Magnetic moments of NaMgCrF6 (P321)

The starting structure is that of NaCaAlF6 (P321), with Al replaced by Cr, and Ca replaced by Mg.

Method
VASP relaxed the atoms and the lattice in PBE+U, with PBE PAW potentials (F, Na_pv, Mg, Cr_pv), a 520 eV cutoff, Gaussian smearing of 0.05 eV, U = 3.7 eV on Cr d and 3×3×5 k-points along the computed cell's own vectors. r2SCAN was run once at that geometry, with no U, from the same starting spins. Its potential for Cr has the 3p shell in the core. The spins are collinear and spin–orbit coupling is left out, so no moment has an orbital part. An atom's moment is the part within a sphere round it, so the atoms' moments needn't add up to the cell's. In a test, such moments on V to Ni lay typically 0.2 to 0.4 μB from measured ordered moments. In a test, a search of spin orders like the one below ended with antiparallel spins for three in four known antiferromagnets, and with parallel ones for seven in eight ferromagnets.

Computing times, on virtual CPUs of a shared server
Method | k-points | Work | Runs | Total CPU time
PBE+U (VASP) | 3×3×5 | 1 cell of 27 atoms, relaxed | 4 | 2.3 h
r2SCAN (VASP) | 3×3×5 | 1 cell of 27 atoms, fixed geometry | 1 | 66 min
A total includes any relaxation, mostly from another method's geometry, and further runs for band edges, spin states, other properties or references, whose cells and meshes can differ.

The PBE+U formation energy is against the pure elements, each relaxed by the same method but with no U on Cr. It includes the fitted corrections of Wang et al. (2021) that the Materials Project uses: −0.462 eV for each F and −1.999 eV for each Cr. In a test on known compounds, such values lay typically 0.05 eV per atom from measured enthalpies, and over 0.18 in one case of ten. It doesn't show whether the crystal is stable against other compounds.

Structure
The crystal is trigonal (P321). Its 27-atom cell in JSON:
{"lattice_angstrom": [[8.951, 0.0, 0.0], [-4.4755, 7.7518, 0.0], [0.0, 0.0, 4.7804]], "species": ["F", "F", "F", "F", "F", "F", "F", "F", "F", "F", "F", "F", "F", "F", "F", "F", "F", "F", "Na", "Na", "Na", "Mg", "Mg", "Mg", "Cr", "Cr", "Cr"], "fractional": [[0.7917, 0.2546, 0.2675], [0.7454, 0.5371, 0.2675], [0.4629, 0.2083, 0.2675], [0.5371, 0.7454, 0.7325], [0.2083, 0.4629, 0.7325], [0.2546, 0.7917, 0.7325], [0.4352, 0.5617, 0.2559], [0.4383, 0.8735, 0.2559], [0.1265, 0.5648, 0.2559], [0.9125, 0.1269, 0.7891], [0.8731, 0.7856, 0.7891], [0.2144, 0.0875, 0.7891], [0.7856, 0.8731, 0.2109], [0.0875, 0.2144, 0.2109], [0.1269, 0.9125, 0.2109], [0.5617, 0.4352, 0.7441], [0.5648, 0.1265, 0.7441], [0.8735, 0.4383, 0.7441], [0.0, 0.6966, 0.5], [0.6966, 0.0, 0.5], [0.3034, 0.3034, 0.5], [0.6414, 0.6414, 0.0], [0.0, 0.3586, 0.0], [0.3586, 0.0, 0.0], [0.6667, 0.3333, 0.5057], [0.3333, 0.6667, 0.4943], [0.0, 0.0, 0.0]]}

Spin moments in μB, in the same order of atoms:
PBE+U: 0.00 0.00 0.00 0.00 0.00 0.00 0.00 0.00 0.00 0.00 0.00 0.00 0.00 0.00 0.00 0.00 0.00 0.00 0.00 0.00 0.00 0.00 0.00 0.00 2.91 2.91 2.92
r2SCAN: 0.01 0.01 0.01 0.01 0.01 0.01 0.01 0.01 0.01 0.01 0.01 0.01 0.01 0.01 0.01 0.01 0.01 0.01 0.00 0.00 0.00 0.00 0.00 0.00 2.87 2.87 2.87

Results
Property | Method and value
Net spin moment of the 27-atom cell | PBE+U gives 9.00 μB, r2SCAN gives 9.00 μB
Formation energy | PBE+U gives −3.321 eV/atom
Volume | PBE+U gives 12.28 Å³ per atom

In PBE+U the state given has parallel spins, and a gap at the computed k-points. Its spins started with sizes of 4 μB on Cr. The crystal was first relaxed from a start with parallel spins, and two other patterns of signs were then tried at that geometry. The first state is the one given. The nearest other had antiparallel spins that don't cancel, with a net moment of 3.00 μB for this cell, and lay within 1 meV per atom of Cr of it, above or below. So small a difference leaves the true order open. The relaxation kept the symmetry of the atoms and their starting spins. Any distortions of under 0.02 Å were then averaged out.